Relaxed structures: LuBa2Cu3O6

Biaxial strain was applied to LuBa2Cu3O6 in the (001) plane. Positive strain is tensile. The atoms and the rest of the lattice relaxed, so that the only stress is the imposed one.

LuBa2Cu3O6 (P4/mmm), -0.8% biaxial strain in the (001) plane, relaxed in r2SCAN:
{"group": "P4/mmm", "cell": {"a": 3.792, "c": 12.01}, "sites": [["Ba", "2h", 0.5, 0.5, 0.1957], ["Cu", "1a", 0, 0, 0], ["Cu", "2g", 0, 0, 0.3695], ["Lu", "1d", 0.5, 0.5, 0.5], ["O", "2g", 0, 0, 0.1497], ["O", "4i", 0, 0.5, 0.3836]]}

LuBa2Cu3O6 (P4/mmm), -0.8% biaxial strain in the (001) plane, relaxed in PBEsol:
{"group": "P4/mmm", "cell": {"a": 3.775, "c": 11.876}, "sites": [["Ba", "2h", 0.5, 0.5, 0.1965], ["Cu", "1a", 0, 0, 0], ["Cu", "2g", 0, 0, 0.3676], ["Lu", "1d", 0.5, 0.5, 0.5], ["O", "2g", 0, 0, 0.1507], ["O", "4i", 0, 0.5, 0.3824]]}

LuBa2Cu3O6 (P4/mmm), -1.6% biaxial strain in the (001) plane, relaxed in r2SCAN:
{"group": "P4/mmm", "cell": {"a": 3.762, "c": 12.1}, "sites": [["Ba", "2h", 0.5, 0.5, 0.1959], ["Cu", "1a", 0, 0, 0], ["Cu", "2g", 0, 0, 0.3696], ["Lu", "1d", 0.5, 0.5, 0.5], ["O", "2g", 0, 0, 0.1486], ["O", "4i", 0, 0.5, 0.3841]]}

LuBa2Cu3O6 (P4/mmm), -1.6% biaxial strain in the (001) plane, relaxed in PBEsol:
{"group": "P4/mmm", "cell": {"a": 3.745, "c": 11.961}, "sites": [["Ba", "2h", 0.5, 0.5, 0.1964], ["Cu", "1a", 0, 0, 0], ["Cu", "2g", 0, 0, 0.3674], ["Lu", "1d", 0.5, 0.5, 0.5], ["O", "2g", 0, 0, 0.1498], ["O", "4i", 0, 0.5, 0.3828]]}

LuBa2Cu3O6 (P4/mmm), -2.4% biaxial strain in the (001) plane, relaxed in r2SCAN:
{"group": "P4/mmm", "cell": {"a": 3.731, "c": 12.196}, "sites": [["Ba", "2h", 0.5, 0.5, 0.1961], ["Cu", "1a", 0, 0, 0], ["Cu", "2g", 0, 0, 0.3698], ["Lu", "1d", 0.5, 0.5, 0.5], ["O", "2g", 0, 0, 0.1475], ["O", "4i", 0, 0.5, 0.3846]]}

LuBa2Cu3O6 (P4/mmm), -2.4% biaxial strain in the (001) plane, relaxed in PBEsol:
{"group": "P4/mmm", "cell": {"a": 3.714, "c": 12.056}, "sites": [["Ba", "2h", 0.5, 0.5, 0.1964], ["Cu", "1a", 0, 0, 0], ["Cu", "2g", 0, 0, 0.3673], ["Lu", "1d", 0.5, 0.5, 0.5], ["O", "2g", 0, 0, 0.1487], ["O", "4i", 0, 0.5, 0.3834]]}

LuBa2Cu3O6 (P4/mmm), -2.4% biaxial strain in the (001) plane, other dimensions held, relaxed in r2SCAN:
{"group": "P4/mmm", "cell": {"a": 3.731, "c": 11.926}, "sites": [["Ba", "2h", 0.5, 0.5, 0.1952], ["Cu", "1a", 0, 0, 0], ["Cu", "2g", 0, 0, 0.3674], ["Lu", "1d", 0.5, 0.5, 0.5], ["O", "2g", 0, 0, 0.15], ["O", "4i", 0, 0.5, 0.3827]]}

LuBa2Cu3O6 (P4/mmm), -2.4% biaxial strain in the (001) plane, other dimensions held, relaxed in PBEsol:
{"group": "P4/mmm", "cell": {"a": 3.714, "c": 11.807}, "sites": [["Ba", "2h", 0.5, 0.5, 0.1953], ["Cu", "1a", 0, 0, 0], ["Cu", "2g", 0, 0, 0.3645], ["Lu", "1d", 0.5, 0.5, 0.5], ["O", "2g", 0, 0, 0.1512], ["O", "4i", 0, 0.5, 0.3817]]}
